Monoclinic YTi2Co from first principles

YTi2Co was derived from ScTi2Co (P21/m) by replacing Sc by Y.

VASP relaxed the cell in r2SCAN, with PBE PAW potentials (Ti_sv, Co, Y_sv), a 450 eV cutoff, Gaussian smearing of 0.1 eV. A copy was also relaxed with PBEsol (VASP).

Computing times, on virtual CPUs of a shared AMD EPYC server
Method | k-points | One run
r2SCAN (VASP) | 7×13×5 | not given
r2SCAN (GPAW) | 7×13×5 | 9.1 min on 8 CPUs
PBEsol (VASP) | 7×13×5 | not given
One run is the wall time to compute the 8-atom cell from scratch, at fixed geometry with those k-points, plus any analysis of its bands, orbitals and charges, which differs between methods.

The properties listed below are for a state with no moment on Co. The density of states is a broadened average over interpolated bands, and can be 20% or more from the value at the Fermi level itself. The k-mesh alone can make changes of about 3% in the density of states, so its trend here is hardly resolved.

data_YTi2Co
_symmetry_space_group_name_H-M 'P21/m'
_symmetry_Int_Tables_number 11
_cell_length_a 6.07
_cell_length_b 3.183
_cell_length_c 7.86
_cell_angle_alpha 90
_cell_angle_beta 101.01
_cell_angle_gamma 90
loop_
_atom_site_label
_atom_site_fract_x
_atom_site_fract_y
_atom_site_fract_z
Y1 0.2348 0.75 0.4395
Ti1 0.8972 0.25 0.1263
Ti2 0.4107 0.25 0.1211
Co1 0.3133 0.25 0.7416

Formation energy (eV/atom): r2SCAN gives −0.060, PBEsol gives −0.140
Volume per atom (Å³): r2SCAN gives 18.63, PBEsol gives 17.83
Density of states within 0.4 eV of E_F (states/eV per atom): r2SCAN gives 1.20, PBEsol gives 1.25

It has no band gap in r2SCAN. The machine-learned potential MACE-MPA-0 has no result, as it relaxes the crystal to another structure.